Relaxed structures: Al7As4Sb3

In Al7As4Sb3, one Sb atom in 9 (site 1 of 3) was replaced by Se or Te. All runs used one cell of 42 atoms, in which the atoms and the lattice relaxed.

Se substituting for Sb (site 1 of 3) in Al7As4Sb3 (R3m), 1 in 9, relaxed in PBE (VASP):
42
Lattice="6.3101 -3.6431 0.0049 0.0099 -7.2691 0.0024 -2.1174 1.2225 -23.9494" pbc="T T T"
Al 2.099 -6.054 -23.678
Al -0.009 -2.416 -23.662
Al 4.196 -2.423 -23.678
As -0.004 -7.252 -22.917
As 4.192 -7.271 -22.915
As 2.099 -3.633 -22.918
Al 4.188 -7.273 -20.434
Al -0.004 -7.248 -20.437
Al 2.103 -3.635 -20.438
As 4.217 -4.856 -19.683
As -0.01 -4.808 -19.682
As 2.062 -1.219 -19.682
Al 4.258 -4.879 -17.224
Al 0 -4.775 -17.224
Al 2.038 -1.244 -17.224
Sb 4.206 -9.69 -16.21
Sb 2.098 -6.055 -16.213
Se -0.008 -2.416 -16.248
Al 0.004 -2.424 -13.559
Al 2.108 -6.06 -13.533
Al 4.205 -2.427 -13.533
As 4.216 -7.265 -12.851
As 2.092 -3.629 -12.851
As -0.007 -0.008 -12.856
Al 4.223 -7.264 -10.343
Al 2.089 -3.627 -10.343
Al -0.005 -0.014 -10.348
As 2.115 -8.474 -9.604
As -0.001 -4.852 -9.607
As 4.195 -4.843 -9.602
Al 2.114 -8.479 -7.115
Al 0.003 -4.849 -7.117
Al 4.204 -4.848 -7.114
Sb 2.104 -6.056 -6.101
Sb -0.002 -2.42 -6.116
Sb 4.2 -2.426 -6.101
Al 2.109 -6.057 -3.419
Al 0.005 -2.424 -3.431
Al 4.203 -2.429 -3.419
Sb 4.211 -7.272 -2.416
Sb 2.101 -3.634 -2.405
Sb -0.004 0 -2.421

Te substituting for Sb (site 1 of 3) in Al7As4Sb3 (R3m), 1 in 9, relaxed in PBE (VASP):
42
Lattice="6.3351 -3.6576 0.0012 0.0113 -7.2956 0.0006 -2.1153 1.2213 -24.0064" pbc="T T T"
Al 2.119 -6.083 -23.749
Al 0.003 -2.431 -23.743
Al 4.223 -2.438 -23.749
As 0.007 -7.29 -23.007
As 4.224 -7.301 -23.007
As 2.113 -3.65 -23.008
Al 0.004 -7.282 -20.53
Al 4.216 -7.302 -20.53
Al 2.116 -3.651 -20.531
As 4.228 -4.871 -19.787
As -0.003 -4.844 -19.787
As 2.089 -1.22 -19.787
Al 2.177 -8.487 -17.333
Al 0.01 -4.924 -17.334
Al 4.175 -4.84 -17.334
Te 0.001 -2.43 -16.272
Sb 4.234 -9.732 -16.24
Sb 2.117 -6.083 -16.24
Al 2.122 -6.085 -13.541
Al 0.008 -2.434 -13.459
Al 4.227 -2.44 -13.541
As 0.009 -7.29 -12.841
As 4.225 -7.303 -12.841
As 2.119 -3.653 -12.841
Al 4.234 -7.3 -10.331
Al 2.112 -3.649 -10.331
Al -0.001 -0.004 -10.333
As 2.123 -8.512 -9.603
As 0.005 -4.865 -9.604
As 4.223 -4.868 -9.603
Al 2.127 -8.515 -7.115
Al 0.01 -4.867 -7.115
Al 4.228 -4.871 -7.114
Sb 2.118 -6.082 -6.113
Sb 0.003 -2.432 -6.118
Sb 4.222 -2.438 -6.113
Al 2.119 -6.082 -3.429
Al 0.004 -2.432 -3.433
Al 4.222 -2.438 -3.429
Sb 4.228 -7.3 -2.432
Sb 2.111 -3.649 -2.428
Sb -0.004 0.001 -2.433
